Relaxed structures: HfTa3NbC5

Biaxial strain was applied to HfTa3NbC5 in the (100) plane. Positive strain is tensile. The atoms and the rest of the lattice relaxed, so that the only stress is the imposed one.

HfTa3NbC5 (I4mm), -1.5% biaxial strain in the (100) plane, relaxed in PBEsol (VASP):
{"group": "Imm2", "cell": {"a": 3.117, "b": 3.194, "c": 22.014}, "sites": [["C", "2b", 0, 0.5, 0.1016], ["C", "2b", 0, 0.5, 0.2998], ["C", "2b", 0, 0.5, 0.4996], ["C", "2b", 0, 0.5, 0.7005], ["C", "2b", 0, 0.5, 0.8985], ["Hf", "2b", 0, 0.5, 0.0002], ["Nb", "2b", 0, 0.5, 0.6005], ["Ta", "2b", 0, 0.5, 0.2002], ["Ta", "2b", 0, 0.5, 0.3997], ["Ta", "2b", 0, 0.5, 0.7995]]}

HfTa3NbC5 (I4mm), -0.75% biaxial strain in the (100) plane, relaxed in PBEsol (VASP):
{"group": "Imm2", "cell": {"a": 3.141, "b": 3.179, "c": 22.181}, "sites": [["C", "2b", 0, 0.5, 0.1017], ["C", "2b", 0, 0.5, 0.2997], ["C", "2b", 0, 0.5, 0.4995], ["C", "2b", 0, 0.5, 0.7005], ["C", "2b", 0, 0.5, 0.8984], ["Hf", "2b", 0, 0.5, 0.0002], ["Nb", "2b", 0, 0.5, 0.6005], ["Ta", "2b", 0, 0.5, 0.2002], ["Ta", "2b", 0, 0.5, 0.3996], ["Ta", "2b", 0, 0.5, 0.7995]]}

HfTa3NbC5 (I4mm), +0.75% biaxial strain in the (100) plane, relaxed in PBEsol (VASP):
{"group": "Imm2", "cell": {"a": 3.151, "b": 3.188, "c": 22.517}, "sites": [["C", "2a", 0, 0, 0.1017], ["C", "2a", 0, 0, 0.2993], ["C", "2a", 0, 0, 0.5006], ["C", "2a", 0, 0, 0.7003], ["C", "2a", 0, 0, 0.8982], ["Hf", "2a", 0, 0, 0.9998], ["Nb", "2a", 0, 0, 0.3993], ["Ta", "2a", 0, 0, 0.2005], ["Ta", "2a", 0, 0, 0.6005], ["Ta", "2a", 0, 0, 0.7998]]}

HfTa3NbC5 (I4mm), +1.5% biaxial strain in the (100) plane, relaxed in PBEsol (VASP):
{"group": "Imm2", "cell": {"a": 3.137, "b": 3.212, "c": 22.684}, "sites": [["C", "2a", 0, 0, 0.1018], ["C", "2a", 0, 0, 0.2993], ["C", "2a", 0, 0, 0.5007], ["C", "2a", 0, 0, 0.7003], ["C", "2a", 0, 0, 0.8981], ["Hf", "2a", 0, 0, 0.9998], ["Nb", "2a", 0, 0, 0.3992], ["Ta", "2a", 0, 0, 0.2005], ["Ta", "2a", 0, 0, 0.6005], ["Ta", "2a", 0, 0, 0.7998]]}

HfTa3NbC5 (I4mm), +1.5% biaxial strain in the (100) plane, other dimensions held, relaxed in PBEsol (VASP):
{"group": "Imm2", "cell": {"a": 3.164, "b": 3.212, "c": 22.684}, "sites": [["C", "2a", 0, 0, 0.1018], ["C", "2a", 0, 0, 0.2993], ["C", "2a", 0, 0, 0.5007], ["C", "2a", 0, 0, 0.7003], ["C", "2a", 0, 0, 0.8981], ["Hf", "2a", 0, 0, 0.9998], ["Nb", "2a", 0, 0, 0.3992], ["Ta", "2a", 0, 0, 0.2005], ["Ta", "2a", 0, 0, 0.6006], ["Ta", "2a", 0, 0, 0.7998]]}
